Relaxed structures: Mo3Ge

One point defect at a time was put into Mo3Ge: Ge vacancy; Mo vacancy; C interstitial. The perfect cell has 32 atoms. Its lattice was held, and the atoms relaxed.

A neutral Ge vacancy in Mo3Ge (Pm-3n), 32-atom cell, relaxed in PBEsol (GPAW):
{"group": "Im-3", "cell": {"a": 9.816}, "sites": [["Ge", "6b", 0, 0, 0.5], ["Ge", "8c", 0.25, 0.25, 0.25], ["Mo", "24g", 0, 0.1235, 0.2449], ["Mo", "24g", 0, 0.3743, 0.2495]]}

A neutral Mo vacancy in Mo3Ge (Pm-3n), 32-atom cell, relaxed in PBEsol (GPAW):
{"group": "I-4m2", "cell": {"a": 9.816, "c": 9.816}, "sites": [["Ge", "8i", 0, 0.2536, 0.3733], ["Ge", "8i", 0, 0.2593, 0.8681], ["Mo", "2a", 0, 0, 0], ["Mo", "2b", 0, 0, 0.5], ["Mo", "2c", 0, 0.5, 0.25], ["Mo", "4e", 0, 0, 0.25], ["Mo", "4f", 0, 0.5, 0.5116], ["Mo", "16j", 0.1247, 0.2492, 0.123], ["Mo", "16j", 0.1249, 0.2492, 0.6229]]}

A neutral C interstitial in Mo3Ge (Pm-3n), 32-atom cell, relaxed in PBEsol (GPAW):
33
Lattice="4.9079 4.9079 4.9079 -4.9079 4.9079 -4.9079 -4.9079 -4.9079 4.9079" pbc="T T T"
Ge -4.921 4.893 -4.876
Mo -3.764 4.702 -2.461
Ge -2.794 6.928 -2.321
Mo -4.926 2.398 -1.241
Mo -7.379 1.175 -0.03
Mo -2.47 1.192 -0.002
Mo -2.467 3.64 0.015
Ge -4.898 4.916 -0.021
Ge -0.005 4.902 0.001
Mo -2.46 6.092 0.079
Mo -0.089 2.407 1.224
Mo -4.925 2.477 1.189
Mo -0.033 7.302 1.205
Mo -3.715 0.021 2.445
Mo 1.304 4.794 2.445
Ge -2.454 -2.448 2.472
Mo -6.149 -0.077 2.461
Mo -1.285 -0.032 2.464
Ge -2.521 2.439 2.463
Mo -1.162 4.849 2.462
Mo -3.581 4.934 2.476
Ge 2.413 7.325 2.456
Mo -4.873 -2.401 3.72
Mo -0.111 2.423 3.723
Mo -5.016 2.5 3.651
Mo -2.493 1.199 4.903
Mo -2.485 3.636 4.906
Mo 2.419 3.66 4.912
Ge -0.019 4.9 4.905
Mo -2.444 -1.29 4.972
Mo 0.013 2.491 6.152
C -1.743 -1.444 7.011
Mo -1.042 0.295 7.405
